Crystal record: ReMoSbS2 (Pm)

ReMoSbS2 was derived from Mo2SbS2 (P21/m) by replacing 50% of the Mo by Re in an ordered pattern.

How was it computed?
PBE: plane-wave DFT (GPAW), gave the structure
MACE-MPA-0: machine-learned potential, relaxed for itself

Computing times, on virtual CPUs of a shared server
Method | k-points | One run
PBE (GPAW) | 5×10×4 | 2.4 min on 8 CPUs
SCAN (VASP) | 5×10×4 | not given
MACE-MPA-0 | n/a | under 1 s on 1 CPU
One run is the wall time to compute the 10-atom cell from scratch, at fixed geometry with those k-points, plus any analysis of its bands, orbitals and charges, which differs between methods.

The density of states is a broadened average over interpolated bands, and can be 20% or more from the value at the Fermi level itself. The formation energy's elemental references include the S8 molecule.

What does the calculation predict?
Formation energy (eV/atom): PBE gives −0.360, MACE-MPA-0 gives −0.370
Volume per atom (Å³): PBE gives 19.02, MACE-MPA-0 gives 18.84
Bulk modulus (GPa): MACE-MPA-0 gives 81
Density of states within 0.4 eV of E_F (states/eV per atom): PBE gives 0.36

It has no band gap in PBE, and the states at the Fermi level are mainly Re d and Mo d.

What is known of its stability?
At 0 K, MACE-MPA-0 finds it unstable, with imaginary vibration in a supercell of 80 atoms (down to 46i cm⁻¹). Its PBE energy of mixing from Mo2SbS2 and Re2SbS2 in the P21/m structure is −22 meV/atom.

Where are the atoms?
{"space_group": "Pm (No. 6)", "abc_angstrom": [6.524, 3.14, 9.604], "angles": [90, 104.75, 90], "sites": [["S", "1b", 0.2618, 0.5, 0.004], ["S", "1b", 0.5318, 0.5, 0.683], ["S", "1a", 0.731, 0, 0.005], ["S", "1a", 0.4804, 0, 0.3087], ["Re", "1a", 0.0897, 0, 0.119], ["Mo", "1a", 0.3384, 0, 0.5163], ["Mo", "1b", 0.9013, 0.5, 0.8849], ["Re", "1b", 0.6647, 0.5, 0.4761], ["Sb", "1a", 0.0033, 0, 0.6612], ["Sb", "1b", 0.9977, 0.5, 0.3418]]}